Lu2Eu2Ni2C5 (Pmm2)

The starting structure is that of Lu4Ni2C5 (Pmm2), with the Lu on one of its sites replaced by Eu.

VASP relaxed the atoms and the lattice in PBE+U, with PBE PAW potentials (C, Ni_pv, Eu, Lu_3), a 520 eV cutoff, Gaussian smearing of 0.1 eV, U = 6 eV on Eu f and 7×2×7 k-points along the computed cell's own vectors. The spins are collinear and spin–orbit coupling is left out, so no moment has an orbital part. An atom's moment is the part within a sphere round it, so the atoms' moments needn't add up to the cell's. In a test, a search of spin orders like the one below ended with antiparallel spins for three in four known antiferromagnets, and with parallel ones for seven in eight ferromagnets.

Computing times, on virtual CPUs of a shared server
Method | k-points | Work | Runs | Total CPU time
PBE+U (VASP) | 7×2×7 | 1 cell of 11 atoms, relaxed | 8 | 19 h
A total includes any relaxation, mostly from another method's geometry, and further runs for band edges, spin states, other properties or references, whose cells and meshes can differ.

The PBE+U formation energy is against the pure elements, each relaxed by the same method, and has no fitted corrections. In a test on known compounds, such values lay typically 0.05 eV per atom from measured enthalpies, and over 0.18 in one case of ten. It doesn't show whether the crystal is stable against other compounds.

Net spin moment of the 11-atom cell: PBE+U gives 13.98 μB
Formation energy: PBE+U gives −0.111 eV/atom
Volume: PBE+U gives 15.19 Å³ per atom

In PBE+U the state given has parallel spins, and no gap or one of under 0.1 eV. Its spins started with sizes of 1.5 μB on Ni and 7 μB on Eu. The crystal was first relaxed from a start with the spin of Eu opposed to those of the 3d metals, and two other patterns of signs were then tried at that geometry. The first state is the one given. The nearest other had antiparallel spins that cancel, and lay 14 meV per atom of Eu above it. An order that wasn't tried may lie lower. The relaxation kept the symmetry of the atoms and their starting spins. Any distortions of under 0.02 Å were then averaged out.

The crystal is orthorhombic, Pmm2 (No. 25), with a = 3.573 Å, b = 12.613 Å, c = 3.707 Å. These and the sites are of the conventional cell, and the computed one has 11 atoms.

Element | Site | Position | Spin moment in PBE+U (μB)
C | 2g | 0, 0.2632, 0.0102 | −0.02
C | 2g | 0, 0.3505, 0.8024 | 0.00
C | 1c | 1/2, 0, 0.4947 | −0.04
Ni | 2g | 0, 0.3977, 0.3080 | −0.02
Eu | 2h | 1/2, 0.2081, 0.4935 | 6.66
Lu | 1d | 1/2, 1/2, 0.7848 | 0.02
Lu | 1a | 0, 0, 0.9908 | 0.02